Relaxed structures: Ga2Al3As4Sb

In Ga2Al3As4Sb, every Ga atom was replaced by B or In. Each began in the structure of Ga2Al3As4Sb, and the atoms and the lattice relaxed within its symmetry.

Ga2Al3As4Sb (Imm2), relaxed in r2SCAN (VASP):
{"group": "Imm2", "cell": {"a": 4.087, "b": 4.087, "c": 28.795}, "sites": [["Al", "2b", 0, 0.5, 0.2063], ["Al", "2b", 0, 0.5, 0.4001], ["Al", "2b", 0, 0.5, 0.9969], ["As", "2a", 0, 0, 0.045], ["As", "2a", 0, 0, 0.2546], ["As", "2a", 0, 0, 0.4485], ["As", "2a", 0, 0, 0.852], ["Ga", "2b", 0, 0.5, 0.5937], ["Ga", "2b", 0, 0.5, 0.8033], ["Sb", "2a", 0, 0, 0.6495]]}

Ga2Al3As4Sb (Imm2), relaxed in PBEsol (VASP):
{"group": "Imm2", "cell": {"a": 4.086, "b": 4.087, "c": 28.757}, "sites": [["Al", "2a", 0, 0, 0.2062], ["Al", "2a", 0, 0, 0.4001], ["Al", "2a", 0, 0, 0.997], ["As", "2b", 0, 0.5, 0.0453], ["As", "2b", 0, 0.5, 0.2547], ["As", "2b", 0, 0.5, 0.4485], ["As", "2b", 0, 0.5, 0.8517], ["Ga", "2a", 0, 0, 0.5938], ["Ga", "2a", 0, 0, 0.8033], ["Sb", "2b", 0, 0.5, 0.6494]]}

Ga2Al3As4Sb (Imm2), relaxed in LAK (VASP):
{"group": "Imm2", "cell": {"a": 4.137, "b": 4.138, "c": 29.219}, "sites": [["Al", "2a", 0, 0, 0.0033], ["Al", "2a", 0, 0, 0.5998], ["Al", "2a", 0, 0, 0.7937], ["As", "2b", 0, 0.5, 0.0515], ["As", "2b", 0, 0.5, 0.2457], ["As", "2b", 0, 0.5, 0.4553], ["As", "2b", 0, 0.5, 0.6477], ["Ga", "2a", 0, 0, 0.1968], ["Ga", "2a", 0, 0, 0.4062], ["Sb", "2b", 0, 0.5, 0.85]]}

B2Al3As4Sb (Imm2), relaxed in PBEsol (VASP):
{"group": "Imm2", "cell": {"a": 3.775, "b": 3.803, "c": 27.914}, "sites": [["Al", "2b", 0, 0.5, 0.0023], ["Al", "2b", 0, 0.5, 0.2063], ["Al", "2b", 0, 0.5, 0.3952], ["As", "2a", 0, 0, 0.0565], ["As", "2a", 0, 0, 0.2602], ["As", "2a", 0, 0, 0.4485], ["As", "2a", 0, 0, 0.8406], ["B", "2b", 0, 0.5, 0.5969], ["B", "2b", 0, 0.5, 0.8005], ["Sb", "2a", 0, 0, 0.643]]}

B2Al3As4Sb (Imm2), relaxed in LAK (VASP):
{"group": "Imm2", "cell": {"a": 3.834, "b": 3.856, "c": 28.117}, "sites": [["Al", "2a", 0, 0, 0.0018], ["Al", "2a", 0, 0, 0.2063], ["Al", "2a", 0, 0, 0.3957], ["As", "2b", 0, 0.5, 0.0555], ["As", "2b", 0, 0.5, 0.2597], ["As", "2b", 0, 0.5, 0.4485], ["As", "2b", 0, 0.5, 0.8417], ["B", "2a", 0, 0, 0.5967], ["B", "2a", 0, 0, 0.8008], ["Sb", "2b", 0, 0.5, 0.6433]]}

In2Al3As4Sb (Imm2), relaxed in r2SCAN (VASP):
{"group": "Imm2", "cell": {"a": 4.19, "b": 4.208, "c": 29.703}, "sites": [["Al", "2a", 0, 0, 0.0059], ["Al", "2a", 0, 0, 0.5971], ["Al", "2a", 0, 0, 0.794], ["As", "2b", 0, 0.5, 0.0514], ["As", "2b", 0, 0.5, 0.2487], ["As", "2b", 0, 0.5, 0.461], ["As", "2b", 0, 0.5, 0.6418], ["In", "2a", 0, 0, 0.1953], ["In", "2a", 0, 0, 0.4078], ["Sb", "2b", 0, 0.5, 0.8471]]}

In2Al3As4Sb (Imm2), relaxed in PBEsol (VASP):
{"group": "Imm2", "cell": {"a": 4.19, "b": 4.206, "c": 29.592}, "sites": [["Al", "2a", 0, 0, 0.0058], ["Al", "2a", 0, 0, 0.5972], ["Al", "2a", 0, 0, 0.794], ["As", "2b", 0, 0.5, 0.0514], ["As", "2b", 0, 0.5, 0.2486], ["As", "2b", 0, 0.5, 0.4608], ["As", "2b", 0, 0.5, 0.642], ["In", "2a", 0, 0, 0.1953], ["In", "2a", 0, 0, 0.4077], ["Sb", "2b", 0, 0.5, 0.8472]]}

In2Al3As4Sb (Imm2), relaxed in LAK (VASP):
{"group": "Imm2", "cell": {"a": 4.241, "b": 4.26, "c": 30.191}, "sites": [["Al", "2a", 0, 0, 0.0061], ["Al", "2a", 0, 0, 0.597], ["Al", "2a", 0, 0, 0.794], ["As", "2b", 0, 0.5, 0.0515], ["As", "2b", 0, 0.5, 0.2488], ["As", "2b", 0, 0.5, 0.4614], ["As", "2b", 0, 0.5, 0.6415], ["In", "2a", 0, 0, 0.1951], ["In", "2a", 0, 0, 0.4079], ["Sb", "2b", 0, 0.5, 0.8468]]}

In2Al3As4Sb (Imm2), held on the lattice of Ga2Al3As4Sb, relaxed in r2SCAN (VASP):
{"group": "Imm2", "cell": {"a": 4.087, "b": 4.087, "c": 28.796}, "sites": [["Al", "2b", 0, 0.5, 0.2064], ["Al", "2b", 0, 0.5, 0.4031], ["Al", "2b", 0, 0.5, 0.9939], ["As", "2a", 0, 0, 0.0384], ["As", "2a", 0, 0, 0.2512], ["As", "2a", 0, 0, 0.4485], ["As", "2a", 0, 0, 0.8585], ["In", "2b", 0, 0.5, 0.592], ["In", "2b", 0, 0.5, 0.805], ["Sb", "2a", 0, 0, 0.653]]}

In2Al3As4Sb (Imm2), held on the lattice of Ga2Al3As4Sb, relaxed in PBEsol (VASP):
{"group": "Imm2", "cell": {"a": 4.086, "b": 4.087, "c": 28.757}, "sites": [["Al", "2a", 0, 0, 0.2063], ["Al", "2a", 0, 0, 0.4031], ["Al", "2a", 0, 0, 0.994], ["As", "2b", 0, 0.5, 0.0387], ["As", "2b", 0, 0.5, 0.2513], ["As", "2b", 0, 0.5, 0.4485], ["As", "2b", 0, 0.5, 0.8583], ["In", "2a", 0, 0, 0.592], ["In", "2a", 0, 0, 0.8049], ["Sb", "2b", 0, 0.5, 0.6528]]}

In2Al3As4Sb (Imm2), held on the lattice of Ga2Al3As4Sb, relaxed in LAK (VASP):
{"group": "Imm2", "cell": {"a": 4.137, "b": 4.139, "c": 29.21}, "sites": [["Al", "2b", 0, 0.5, 0.0063], ["Al", "2b", 0, 0.5, 0.5968], ["Al", "2b", 0, 0.5, 0.7936], ["As", "2a", 0, 0, 0.0516], ["As", "2a", 0, 0, 0.2489], ["As", "2a", 0, 0, 0.4619], ["As", "2a", 0, 0, 0.6411], ["In", "2b", 0, 0.5, 0.1948], ["In", "2b", 0, 0.5, 0.4082], ["Sb", "2a", 0, 0, 0.8468]]}
